Relaxed structures: TaSi2

Films of TaSi2 with (001) faces were cut to different thicknesses. Each has the bulk's composition, and bare surfaces. The in-plane lattice was held at the bulk's, and all atoms relaxed.

The (001) surface of TaSi2 (Fddd), 6.5 Å film, relaxed in PBE (VASP):
9
Lattice="4.8969 0 0 -2.3538 4.1848 0 0 0 17.3307" pbc="T T F"
Si 3.662 0.67 6.398
Si -1.119 3.515 6.398
Ta 1.272 2.092 6.558
Ta 0 0 8.665
Si 2.57 1.446 8.665
Si -0.027 2.739 8.665
Ta 2.448 0 10.773
Si 0.069 1.403 10.932
Si 2.474 2.781 10.932

The (001) surface of TaSi2 (Fddd), 6.5 Å film, relaxed in PBEsol (CP2K):
9
Lattice="4.8175 -0.0257 0 -2.3376 4.156 0 0 0 17.3307" pbc="T T F"
Si 3.616 0.644 6.403
Si -1.136 3.486 6.403
Ta 1.24 2.065 6.563
Ta 0 0 8.665
Si 2.504 1.408 8.665
Si -0.024 2.722 8.665
Ta 2.409 -0.013 10.767
Si 0.052 1.375 10.927
Si 2.428 2.756 10.927

The (001) surface of TaSi2 (Fddd), 8.7 Å film, relaxed in PBE (VASP):
12
Lattice="4.8969 0 0 -2.3538 4.1848 0 0 0 19.4961" pbc="T T F"
Si 3.627 0.7 6.379
Si -1.084 3.485 6.379
Ta 1.272 2.092 6.597
Ta 0 0 8.634
Si 2.586 1.42 8.654
Si -0.043 2.765 8.654
Si 0.138 1.42 10.842
Si 2.405 2.765 10.842
Ta 2.448 0 10.862
Ta -1.177 2.092 12.9
Si 1.179 0.7 13.117
Si 1.365 3.485 13.117

The (001) surface of TaSi2 (Fddd), 8.7 Å film, relaxed in PBEsol (CP2K):
12
Lattice="4.8175 -0.0257 0 -2.3376 4.156 0 0 0 19.4961" pbc="T T F"
Si 3.647 0.626 6.376
Si -1.167 3.505 6.376
Ta 1.24 2.065 6.573
Si 2.517 1.394 8.642
Si -0.037 2.737 8.642
Ta 0 0 8.664
Ta 2.409 -0.013 10.832
Si 0.108 1.406 10.854
Si 2.372 2.724 10.854
Ta -1.169 2.078 12.924
Si 1.238 0.639 13.12
Si 1.242 3.492 13.12

The (001) surface of TaSi2 (Fddd), 10.8 Å film, relaxed in PBE (VASP):
15
Lattice="4.8969 0 0 -2.3538 4.1848 0 0 0 21.6614" pbc="T T F"
Si 3.743 0.614 6.347
Si -1.2 3.57 6.347
Ta 1.272 2.092 6.567
Si 2.595 1.424 8.618
Si -0.052 2.76 8.618
Ta 0 0 8.684
Ta 2.448 0 10.831
Si 0.137 1.454 10.831
Si 2.406 2.73 10.831
Si 1.155 0.615 13.043
Ta -1.177 2.092 12.978
Si 1.388 3.57 13.043
Ta 1.272 2.092 15.094
Si 3.646 0.787 15.314
Si -1.103 3.397 15.314

The (001) surface of TaSi2 (Fddd), 10.8 Å film, relaxed in PBEsol (CP2K):
15
Lattice="4.8175 -0.0257 0 -2.3376 4.156 0 0 0 21.6614" pbc="T T F"
Si 3.66 0.61 6.366
Si -1.18 3.52 6.366
Ta 1.24 2.065 6.581
Si 2.527 1.391 8.631
Si -0.047 2.74 8.631
Ta 0 0 8.679
Ta 2.409 -0.013 10.831
Si 0.106 1.427 10.831
Si 2.374 2.703 10.831
Si 1.148 0.615 13.031
Ta -1.169 2.078 12.983
Si 1.332 3.515 13.031
Ta 1.24 2.065 15.08
Si 3.591 0.733 15.296
Si -1.111 3.397 15.296

The (001) surface of TaSi2 (Fddd), 13.0 Å film, relaxed in PBE (VASP):
18
Lattice="4.8969 0 0 -2.3538 4.1848 0 0 0 23.8268" pbc="T T F"
Si 3.731 0.609 6.352
Si -1.188 3.576 6.352
Ta 1.272 2.092 6.563
Si 2.598 1.427 8.61
Si -0.055 2.758 8.61
Ta 0 0 8.693
Ta 2.448 0 10.832
Si 0.14 1.469 10.826
Si 2.403 2.716 10.826
Si 1.132 0.624 13.001
Ta -1.177 2.092 12.994
Si 1.411 3.561 13.001
Ta 1.272 2.092 15.134
Si 3.57 0.665 15.217
Si -1.027 3.519 15.217
Ta 0 0 17.264
Si 2.437 1.483 17.474
Si 0.106 2.702 17.474

The (001) surface of TaSi2 (Fddd), 13.0 Å film, relaxed in PBEsol (CP2K):
18
Lattice="4.8175 -0.0257 0 -2.3376 4.156 0 0 0 23.8268" pbc="T T F"
Si 3.658 0.605 6.364
Si -1.178 3.525 6.364
Ta 1.24 2.065 6.577
Si 2.53 1.391 8.623
Si -0.05 2.739 8.623
Ta 0 0 8.684
Ta 2.409 -0.013 10.837
Si 0.11 1.436 10.825
Si 2.37 2.694 10.825
Si 1.13 0.629 13.002
Ta -1.169 2.078 12.99
Si 1.35 3.501 13.002
Ta 1.24 2.065 15.143
Si 3.528 0.648 15.204
Si -1.048 3.482 15.204
Ta 0 0 17.25
Si 2.4 1.434 17.463
Si 0.08 2.696 17.463
